Relaxed structures: AgPd5Cd2

In AgPd5Cd2, every Ag atom was replaced by Ni, Cu or Au. Each began in the structure of AgPd5Cd2, and the atoms and the lattice relaxed within its symmetry.

NiPd5Cd2 (I4/mmm), spin-polarized, relaxed in r2SCAN (VASP):
{"group": "I4/mmm", "cell": {"a": 5.735, "c": 7.565}, "sites": [["Cd", "4c", 0, 0.5, 0], ["Ni", "2b", 0, 0, 0.5], ["Pd", "2a", 0, 0, 0], ["Pd", "8f", 0.25, 0.25, 0.25]]}

NiPd5Cd2 (I4/mmm), spin-polarized, relaxed in PBEsol (Quantum ESPRESSO):
{"group": "I4/mmm", "cell": {"a": 5.619, "c": 7.621}, "sites": [["Cd", "4c", 0, 0.5, 0], ["Ni", "2b", 0, 0, 0.5], ["Pd", "2a", 0, 0, 0], ["Pd", "8f", 0.25, 0.25, 0.25]]}

CuPd5Cd2 (I4/mmm), relaxed in PBEsol (Quantum ESPRESSO):
{"group": "I4/mmm", "cell": {"a": 5.733, "c": 7.381}, "sites": [["Cd", "4c", 0, 0.5, 0], ["Cu", "2b", 0, 0, 0.5], ["Pd", "2a", 0, 0, 0], ["Pd", "8f", 0.25, 0.25, 0.25]]}

Pd5AuCd2 (I4/mmm), relaxed in PBEsol (Quantum ESPRESSO):
{"group": "I4/mmm", "cell": {"a": 5.847, "c": 7.397}, "sites": [["Au", "2b", 0, 0, 0.5], ["Cd", "4c", 0, 0.5, 0], ["Pd", "2a", 0, 0, 0], ["Pd", "8f", 0.25, 0.25, 0.25]]}

CuPd5Cd2 (I4/mmm), held on the lattice of AgPd5Cd2, relaxed in r2SCAN (VASP):
{"group": "I4/mmm", "cell": {"a": 5.889, "c": 7.509}, "sites": [["Cd", "4c", 0, 0.5, 0], ["Cu", "2b", 0, 0, 0.5], ["Pd", "2a", 0, 0, 0], ["Pd", "8f", 0.25, 0.25, 0.25]]}

CuPd5Cd2 (I4/mmm), held on the lattice of AgPd5Cd2, relaxed in PBEsol (Quantum ESPRESSO):
{"group": "I4/mmm", "cell": {"a": 5.751, "c": 7.617}, "sites": [["Cd", "4c", 0, 0.5, 0], ["Cu", "2b", 0, 0, 0.5], ["Pd", "2a", 0, 0, 0], ["Pd", "8f", 0.25, 0.25, 0.25]]}
